Relaxed structures: InVO4

In InVO4, a fraction x of the V atoms was replaced by Ta. Every composition used one cell of 12 atoms with 2 of these sites, and the atoms and the lattice relaxed.

In2TaVO8 (Amm2), relaxed in PBEsol (ABINIT):
{"group": "Amm2", "cell": {"a": 6.662, "b": 5.887, "c": 8.665}, "sites": [["In", "4c", 0.2448, 0, 0.9994], ["O", "4c", 0.2022, 0, 0.2459], ["O", "4c", 0.2788, 0, 0.7599], ["O", "4d", 0, 0.2492, 0.9739], ["O", "4e", 0.5, 0.232, 0.021], ["Ta", "2b", 0.5, 0, 0.6409], ["V", "2a", 0, 0, 0.3587]]}

InTaO4 (Cmcm), relaxed in PBEsol (ABINIT):
{"group": "Cmcm", "cell": {"a": 5.994, "b": 8.854, "c": 6.683}, "sites": [["In", "4a", 0, 0, 0], ["O", "8f", 0, 0.2364, 0.0316], ["O", "8g", 0.2384, 0.0232, 0.75], ["Ta", "4c", 0, 0.356, 0.25]]}
